Relaxed structures: PdNiZn2

A uniaxial stress strained PdNiZn2 along [110]. Positive strain is tensile. The atoms and the rest of the lattice relaxed, so that the only stress is the imposed one.

PdNiZn2 (P4/mmm), -1.6% uniaxial strain along [110], relaxed in PBE (VASP):
{"group": "Cmmm", "cell": {"a": 4.215, "b": 4.221, "c": 5.978}, "sites": [["Ni", "2a", 0, 0, 0], ["Pd", "2d", 0, 0, 0.5], ["Zn", "4l", 0, 0.5, 0.2311]]}

PdNiZn2 (P4/mmm), -0.8% uniaxial strain along [110], relaxed in PBE (VASP):
{"group": "Cmmm", "cell": {"a": 4.255, "b": 4.27, "c": 5.844}, "sites": [["Ni", "2a", 0, 0, 0], ["Pd", "2d", 0, 0, 0.5], ["Zn", "4l", 0, 0.5, 0.2314]]}

PdNiZn2 (P4/mmm), +0.8% uniaxial strain along [110], relaxed in PBE (VASP):
{"group": "Cmmm", "cell": {"a": 4.294, "b": 4.324, "c": 5.745}, "sites": [["Ni", "2a", 0, 0, 0], ["Pd", "2d", 0, 0, 0.5], ["Zn", "4l", 0, 0.5, 0.2322]]}

PdNiZn2 (P4/mmm), +1.6% uniaxial strain along [110], relaxed in PBE (VASP):
{"group": "Cmmm", "cell": {"a": 4.297, "b": 4.358, "c": 5.716}, "sites": [["Ni", "2a", 0, 0, 0], ["Pd", "2d", 0, 0, 0.5], ["Zn", "4l", 0, 0.5, 0.2326]]}

PdNiZn2 (P4/mmm), +1.6% uniaxial strain along [110], other dimensions held, relaxed in PBE (VASP):
{"group": "Cmmm", "cell": {"a": 4.29, "b": 4.358, "c": 5.78}, "sites": [["Ni", "2a", 0, 0, 0], ["Pd", "2d", 0, 0, 0.5], ["Zn", "4l", 0, 0.5, 0.2322]]}
